Monoclinic Tl2FeNiO4 from first principles

The starting structure is that of Li2MnFeO4 (C2/c), with Mn replaced by Ni, and Li replaced by Tl.

Method
VASP relaxed the atoms and the lattice in PBE+U, with PBE PAW potentials (O, Fe_pv, Ni_pv, Tl_d), a 520 eV cutoff, Gaussian smearing of 0.05 eV, U = 5.3 eV on Fe d, U = 6.2 eV on Ni d and 4×4×5 k-points along the computed cell's own vectors. r2SCAN was run once at that geometry, with no U, from the same starting spins. The spins are collinear and spin–orbit coupling is left out, so no moment has an orbital part. An atom's moment is the part within a sphere round it, so the atoms' moments needn't add up to the cell's. In a test, such moments on V to Ni lay typically 0.2 to 0.4 μB from measured ordered moments. In a test, a search of spin orders like the one below ended with antiparallel spins for three in four known antiferromagnets, and with parallel ones for seven in eight ferromagnets.

Computing times, on virtual CPUs of a shared Intel Xeon server
Method | k-points | Work | Runs | Total CPU time
PBE+U (VASP) | 4×4×5 | 1 cell of 16 atoms, relaxed | 12 | 29 h
r2SCAN (VASP) | 4×4×5 | 1 cell of 16 atoms, fixed geometry | 1 | 1.7 h
A total includes any relaxation, mostly from another method's geometry, and further runs for band edges, spin states, other properties or references, whose cells and meshes can differ.

The PBE+U formation energy is against the pure elements, each relaxed by the same method but with no U on Fe or Ni. It includes the fitted corrections of Wang et al. (2021) that the Materials Project uses: −0.687 eV for each O, −2.256 eV for each Fe and −2.541 eV for each Ni. In a test on known compounds, such values lay typically 0.05 eV per atom from measured enthalpies, and over 0.18 in one case of ten. It doesn't show whether the crystal is stable against other compounds.

Structure
The crystal is monoclinic (C2/c). Its 16-atom cell in JSON:
{"lattice_angstrom": [[4.8347, -4.7783, -0.1074], [4.8347, 4.7783, -0.1074], [-4.879, 0.0, 4.8249]], "species": ["O", "O", "O", "O", "O", "O", "O", "O", "Fe", "Fe", "Ni", "Ni", "Tl", "Tl", "Tl", "Tl"], "fractional": [[0.2732, 0.7182, 0.94], [0.2393, 0.1796, 0.9263], [0.2818, 0.7268, 0.56], [0.8204, 0.7607, 0.5737], [0.1796, 0.2393, 0.4263], [0.7182, 0.2732, 0.44], [0.7607, 0.8204, 0.0737], [0.7268, 0.2818, 0.06], [0.0, 0.0, 0.5], [0.0, 0.0, 0.0], [0.0, 0.5, 0.5], [0.5, 0.0, 0.0], [0.0, 0.5, 0.0], [0.5, 0.5, 0.5], [0.5, 0.0, 0.5], [0.5, 0.5, 0.0]]}

Spin moments in μB, in the same order of atoms:
PBE+U: −0.02 −0.03 0.02 0.03 0.03 0.02 −0.03 −0.02 3.71 −3.71 1.76 −1.76 −0.02 0.01 0.02 −0.01
r2SCAN: −0.03 −0.02 0.03 0.02 0.02 0.03 −0.02 −0.03 3.57 −3.57 1.61 −1.61 −0.02 0.01 0.02 −0.01

Results
Net spin moment of the 16-atom cell: PBE+U gives 0.00 μB, r2SCAN gives 0.00 μB
Formation energy: PBE+U gives −0.958 eV/atom
Volume: PBE+U gives 13.62 Å³ per atom

In PBE+U the state given has antiparallel spins that cancel, and a gap at the computed k-points. Its spins started with sizes of 5 μB on Fe and 1 μB on Ni. The crystal was first relaxed from a start with parallel spins, and two other patterns of signs were then tried at that geometry. The lower lay 10 meV per atom of Fe or Ni below the first state, so it was relaxed in its turn and is the one given. The first had parallel spins, with a net moment of 12.00 μB for this cell. An order that wasn't tried may lie lower. The relaxation kept the symmetry of the atoms and their starting spins. Any distortions of under 0.02 Å were then averaged out.